Relaxed structures: NbV2C2

In NbV2C2, every V atom was replaced by Al, Mo, Ta or W. Each began in the structure of NbV2C2, and the atoms and the lattice relaxed within its symmetry.

NbV2C2 (R-3m), relaxed in LDA (GPAW):
{"group": "R-3m", "cell": {"a": 2.982, "c": 20.741}, "sites": [["C", "6c", 0, 0, 0.3994], ["Nb", "3a", 0, 0, 0], ["V", "6c", 0, 0, 0.2192]]}

NbV2C2 (R-3m), relaxed in OFR2 (VASP):
{"group": "R-3m", "cell": {"a": 3.015, "c": 21.035}, "sites": [["C", "6c", 0, 0, 0.3995], ["Nb", "3a", 0, 0, 0], ["V", "6c", 0, 0, 0.219]]}

NbAl2C2 (R-3m), relaxed in PBEsol (our DFT code):
{"group": "R-3m", "cell": {"a": 3.093, "c": 21.283}, "sites": [["Al", "6c", 0, 0, 0.2221], ["C", "6c", 0, 0, 0.3975], ["Nb", "3a", 0, 0, 0]]}

NbAl2C2 (R-3m), relaxed in r2SCAN+SOC (our DFT code):
{"group": "R-3m", "cell": {"a": 3.104, "c": 21.383}, "sites": [["Al", "6c", 0, 0, 0.2224], ["C", "6c", 0, 0, 0.3978], ["Nb", "3a", 0, 0, 0]]}

NbAl2C2 (R-3m), relaxed in OFR2 (VASP):
{"group": "R-3m", "cell": {"a": 3.103, "c": 21.294}, "sites": [["Al", "6c", 0, 0, 0.2218], ["C", "6c", 0, 0, 0.3977], ["Nb", "3a", 0, 0, 0]]}

NbAl2C2 (R-3m), relaxed in HSE06 (our DFT code):
{"group": "R-3m", "cell": {"a": 3.092, "c": 21.347}, "sites": [["Al", "6c", 0, 0, 0.2226], ["C", "6c", 0, 0, 0.3972], ["Nb", "3a", 0, 0, 0]]}

NbMo2C2 (R-3m), relaxed in OFR2 (VASP):
{"group": "R-3m", "cell": {"a": 3.058, "c": 22.065}, "sites": [["C", "6c", 0, 0, 0.3946], ["Mo", "6c", 0, 0, 0.2197], ["Nb", "3a", 0, 0, 0]]}

NbTa2C2 (R-3m), relaxed in LDA (GPAW):
{"group": "R-3m", "cell": {"a": 3.105, "c": 22.11}, "sites": [["C", "6c", 0, 0, 0.3928], ["Nb", "3a", 0, 0, 0], ["Ta", "6c", 0, 0, 0.2211]]}

NbTa2C2 (R-3m), relaxed in OFR2 (VASP):
{"group": "R-3m", "cell": {"a": 3.139, "c": 22.349}, "sites": [["C", "6c", 0, 0, 0.3929], ["Nb", "3a", 0, 0, 0], ["Ta", "6c", 0, 0, 0.2206]]}

NbW2C2 (R-3m), relaxed in PBEsol (our DFT code):
{"group": "R-3m", "cell": {"a": 3.042, "c": 22.055}, "sites": [["C", "6c", 0, 0, 0.3947], ["Nb", "3a", 0, 0, 0], ["W", "6c", 0, 0, 0.2193]]}

NbW2C2 (R-3m), relaxed in r2SCAN+SOC (our DFT code):
{"group": "R-3m", "cell": {"a": 3.058, "c": 22.149}, "sites": [["C", "6c", 0, 0, 0.395], ["Nb", "3a", 0, 0, 0], ["W", "6c", 0, 0, 0.2192]]}

NbW2C2 (R-3m), relaxed in OFR2 (VASP):
{"group": "R-3m", "cell": {"a": 3.055, "c": 22.099}, "sites": [["C", "6c", 0, 0, 0.3948], ["Nb", "3a", 0, 0, 0], ["W", "6c", 0, 0, 0.2188]]}

NbW2C2 (R-3m), relaxed in HSE06 (our DFT code):
{"group": "R-3m", "cell": {"a": 3.041, "c": 22.094}, "sites": [["C", "6c", 0, 0, 0.3944], ["Nb", "3a", 0, 0, 0], ["W", "6c", 0, 0, 0.2196]]}

NbTa2C2 (R-3m), held on the lattice of NbV2C2, relaxed in OFR2 (VASP):
{"group": "R-3m", "cell": {"a": 3.015, "c": 21.036}, "sites": [["C", "6c", 0, 0, 0.3929], ["Nb", "3a", 0, 0, 0], ["Ta", "6c", 0, 0, 0.219]]}
